Relaxed structures: W3GeSi5

In W3GeSi5, one Si atom in 15 (next to 3 Ge, 2 Si and 5 W) was replaced by Ga, As or Bi. All runs used one cell of 27 atoms, in which the atoms and the lattice relaxed.

W3GeSi5 (Fmm2), relaxed in LAK (VASP):
{"group": "Fmm2", "cell": {"a": 4.585, "b": 13.754, "c": 7.874}, "sites": [["Ge", "4a", 0, 0, 0.6659], ["Si", "4a", 0, 0, 0.9973], ["Si", "8c", 0, 0.1663, 0.1692], ["Si", "8c", 0, 0.1691, 0.4977], ["W", "4a", 0, 0, 0.3326], ["W", "8c", 0, 0.1679, 0.8352]]}

Ga substituting for Si (next to 3 Ge, 2 Si and 5 W) in W3GeSi5 (Fmm2), 1 in 15, relaxed in PBE (GPAW):
{"group": "Fmm2", "cell": {"a": 13.808, "b": 13.808, "c": 7.981}, "sites": [["Ga", "4a", 0, 0, 0.0018], ["Ge", "4a", 0, 0, 0.6699], ["Ge", "8c", 0, 0.1667, 0.1658], ["Si", "8c", 0, 0.1664, 0.4983], ["Si", "8d", 0.1669, 0, 0.1698], ["Si", "8d", 0.1684, 0, 0.4987], ["Si", "16e", 0.1665, 0.1671, 0.6679], ["Si", "16e", 0.168, 0.1658, 0.9971], ["W", "4a", 0, 0, 0.3393], ["W", "8c", 0, 0.1695, 0.8298], ["W", "8d", 0.1704, 0, 0.832], ["W", "16e", 0.1681, 0.167, 0.335]]}

Ga substituting for Si (next to 3 Ge, 2 Si and 5 W) in W3GeSi5 (Fmm2), 1 in 15, relaxed in LAK (VASP):
{"group": "Fmm2", "cell": {"a": 13.766, "b": 13.767, "c": 7.919}, "sites": [["Ga", "4a", 0, 0, 0.0012], ["Ge", "4a", 0, 0, 0.6697], ["Ge", "8c", 0, 0.1666, 0.1659], ["Si", "8c", 0, 0.1664, 0.4982], ["Si", "8d", 0.1668, 0, 0.1699], ["Si", "8d", 0.1686, 0, 0.4986], ["Si", "16e", 0.1666, 0.167, 0.6682], ["Si", "16e", 0.1683, 0.1658, 0.997], ["W", "4a", 0, 0, 0.3395], ["W", "8c", 0, 0.1696, 0.8298], ["W", "8d", 0.1706, 0, 0.832], ["W", "16e", 0.1682, 0.167, 0.3351]]}

As substituting for Si (next to 3 Ge, 2 Si and 5 W) in W3GeSi5 (Fmm2), 1 in 15, relaxed in PBE (GPAW):
{"group": "Fmm2", "cell": {"a": 13.825, "b": 13.829, "c": 7.978}, "sites": [["As", "4a", 0, 0, 0.9984], ["Ge", "4a", 0, 0, 0.66], ["Ge", "8d", 0.1698, 0, 0.1676], ["Si", "8c", 0, 0.1687, 0.4977], ["Si", "8c", 0, 0.1697, 0.1713], ["Si", "8d", 0.1665, 0, 0.4971], ["Si", "16e", 0.1667, 0.1664, 0.6686], ["Si", "16e", 0.167, 0.1692, 0.998], ["W", "4a", 0, 0, 0.3332], ["W", "8c", 0, 0.1681, 0.8354], ["W", "8d", 0.1664, 0, 0.8327], ["W", "16e", 0.1668, 0.168, 0.3346]]}

As substituting for Si (next to 3 Ge, 2 Si and 5 W) in W3GeSi5 (Fmm2), 1 in 15, relaxed in LAK (VASP):
{"group": "Fmm2", "cell": {"a": 13.798, "b": 13.798, "c": 7.897}, "sites": [["As", "4a", 0, 0, 0.998], ["Ge", "4a", 0, 0, 0.6599], ["Ge", "8d", 0.1699, 0, 0.168], ["Si", "8c", 0, 0.1688, 0.4972], ["Si", "8c", 0, 0.1699, 0.1716], ["Si", "8d", 0.1664, 0, 0.4967], ["Si", "16e", 0.1667, 0.1665, 0.6692], ["Si", "16e", 0.1671, 0.1695, 0.9975], ["W", "4a", 0, 0, 0.3329], ["W", "8c", 0, 0.168, 0.8355], ["W", "8d", 0.1662, 0, 0.8328], ["W", "16e", 0.1667, 0.1679, 0.3347]]}

Bi substituting for Si (next to 3 Ge, 2 Si and 5 W) in W3GeSi5 (Fmm2), 1 in 15, relaxed in PBE (GPAW):
{"group": "Fmm2", "cell": {"a": 13.946, "b": 13.956, "c": 8.07}, "sites": [["Bi", "4a", 0, 0, 0.0053], ["Ge", "4a", 0, 0, 0.6602], ["Ge", "8c", 0, 0.1735, 0.1701], ["Si", "8c", 0, 0.166, 0.4971], ["Si", "8d", 0.1683, 0, 0.498], ["Si", "8d", 0.1735, 0, 0.1747], ["Si", "16e", 0.167, 0.1673, 0.6679], ["Si", "16e", 0.1697, 0.1674, 0.996], ["W", "4a", 0, 0, 0.3451], ["W", "8c", 0, 0.1704, 0.8285], ["W", "8d", 0.1721, 0, 0.8308], ["W", "16e", 0.1682, 0.167, 0.3339]]}

Bi substituting for Si (next to 3 Ge, 2 Si and 5 W) in W3GeSi5 (Fmm2), 1 in 15, relaxed in LAK (VASP):
{"group": "Fmm2", "cell": {"a": 13.926, "b": 13.938, "c": 7.989}, "sites": [["Bi", "4a", 0, 0, 0.0061], ["Ge", "4a", 0, 0, 0.66], ["Ge", "8c", 0, 0.1743, 0.1707], ["Si", "8c", 0, 0.1658, 0.4966], ["Si", "8d", 0.1683, 0, 0.4972], ["Si", "8d", 0.1744, 0, 0.1752], ["Si", "16e", 0.1672, 0.1673, 0.6684], ["Si", "16e", 0.1699, 0.1676, 0.9953], ["W", "4a", 0, 0, 0.3457], ["W", "8c", 0, 0.1701, 0.8285], ["W", "8d", 0.1719, 0, 0.8307], ["W", "16e", 0.1683, 0.167, 0.3339]]}
